Relaxed structures: BaCoSO

A uniaxial stress strained BaCoSO along [010]. Positive strain is tensile. Indices refer to the conventional cell of the ordered crystal (Cmcm). The atoms and the rest of the lattice relaxed, so that the only stress is the imposed one.

BaCoSO (Cmcm), spin-polarized, relaxed in PBEsol (VASP):
{"group": "Cmcm", "cell": {"a": 3.895, "b": 12.499, "c": 6.019}, "sites": [["Ba", "4c", 0, 0.3837, 0.25], ["Co", "4c", 0, 0.0918, 0.25], ["O", "4a", 0, 0, 0], ["S", "4c", 0, 0.3161, 0.75]]}

BaCoSO (Cmcm), +0.75% uniaxial strain along [010], spin-polarized, relaxed in PBEsol (VASP):
{"group": "Cmcm", "cell": {"a": 3.88, "b": 12.593, "c": 6.012}, "sites": [["Ba", "4c", 0, 0.3836, 0.25], ["Co", "4c", 0, 0.0914, 0.25], ["O", "4a", 0, 0, 0], ["S", "4c", 0, 0.316, 0.75]]}

BaCoSO (Cmcm), +1.5% uniaxial strain along [010], spin-polarized, relaxed in PBEsol (VASP):
{"group": "Cmcm", "cell": {"a": 3.866, "b": 12.687, "c": 6.004}, "sites": [["Ba", "4c", 0, 0.3835, 0.25], ["Co", "4c", 0, 0.0911, 0.25], ["O", "4a", 0, 0, 0], ["S", "4c", 0, 0.316, 0.75]]}

BaCoSO (Cmcm), +2.25% uniaxial strain along [010], spin-polarized, relaxed in PBEsol (VASP):
{"group": "Cmcm", "cell": {"a": 3.851, "b": 12.781, "c": 5.997}, "sites": [["Ba", "4c", 0, 0.3834, 0.25], ["Co", "4c", 0, 0.0908, 0.25], ["O", "4a", 0, 0, 0], ["S", "4c", 0, 0.3161, 0.75]]}

BaCoSO (Cmcm), +2.25% uniaxial strain along [010], other dimensions held, spin-polarized, relaxed in PBEsol (VASP):
{"group": "Cmcm", "cell": {"a": 3.895, "b": 12.781, "c": 6.018}, "sites": [["Ba", "4c", 0, 0.3832, 0.25], ["Co", "4c", 0, 0.0903, 0.25], ["O", "4a", 0, 0, 0], ["S", "4c", 0, 0.317, 0.75]]}
